Computed properties of CuIn2GeO6 (R3)

This crystal was modelled from NiIn2GeO6 (R3) by replacing Ni by Cu.

Method
We optimised the atoms and lattice with plane-wave PBEsol in our DFT code, keeping the symmetry. For comparison we relaxed it with the machine-learned potential PET-OMat-S and r2SCAN (our DFT code).

Computing times, on virtual CPUs of a shared AMD EPYC server
Method | k-points | One run
PBEsol (our DFT code) | 7×7×7 | 86 s on 1 CPU
r2SCAN (our DFT code) | 7×7×7 | 84 s on 1 CPU
r2SCAN-L (VASP) | 7×7×7 | not given
PET-OMat-S | n/a | under 1 s on 1 CPU
PBEsol+DMFT (w2dynamics) | 8×8×8 | not given
One run is the wall time to compute the 10-atom cell from scratch, at fixed geometry with those k-points, plus any analysis of its bands, orbitals and charges, which differs between methods. DMFT's k-points and times are for primitive cells, which can have fewer atoms, and one run covers its bands and all the iterations of its loop.

A machine-learned potential finds that this structure, once disturbed, distorts and gains at least 8 meV per atom. PBEsol often misses the gap of magnetic compounds like this one. The density of states is a broadened average over interpolated bands, and can be 20% or more from the value at the Fermi level itself. Bulk CuIn2GeO6 was computed with parallel spins. At its relaxed geometry under PBEsol, the lower of two antiparallel starts ends about 30 meV per magnetic atom higher, and no other order was tried.

Structure
data_CuIn2GeO6
_symmetry_space_group_name_H-M 'R3'
_symmetry_Int_Tables_number 146
_cell_length_a 5.267
_cell_length_b 5.267
_cell_length_c 13.842
_cell_angle_alpha 90
_cell_angle_beta 90
_cell_angle_gamma 120
loop_
_atom_site_label
_atom_site_fract_x
_atom_site_fract_y
_atom_site_fract_z
O1 0.036 0.6415 0.2657
O2 0.0474 0.3356 0.1055
Cu1 0 0 0.9959
Ge1 0 0 0.5065
In1 0 0 0.2148
In2 0 0 0.7204

Properties
Property | Method and value
Formation energy (eV/atom) | PBEsol gives −1.378, r2SCAN gives −1.528
Spin moment per atom (μB) | PBEsol gives 0.10, r2SCAN gives 0.10
Volume per atom (Å³) | PBEsol gives 11.09, PET-OMat-S gives 11.65, r2SCAN gives 11.08
Density of states at E_F (states/eV per atom) | PBEsol gives 0.41, r2SCAN gives 0.42

It has no band gap in PBEsol, and the states at the Fermi level are mainly Cu d and O p. The hybrid HSE06 in our DFT code has no result, as its electronic state failed the program's own checks. The hybrid HSE06 in the program VASP has no result, as it failed a test of convergence. Dynamical mean-field theory (PBEsol+DMFT in w2dynamics; U = 9.4 eV and J = 0.98 eV on Cu d; a static U of 8 eV on O p) describes the paramagnet at 600 K. Such results depend on U and J, and a gap is typically 0.6 eV off. The paramagnet is an insulator, whose gap is set by a wide band with few states. It has a gap of about 3.2 eV and unscreened d moments of up to 0.9 μB.

Stability
At 0 K, PBEsol finds it unstable against strain.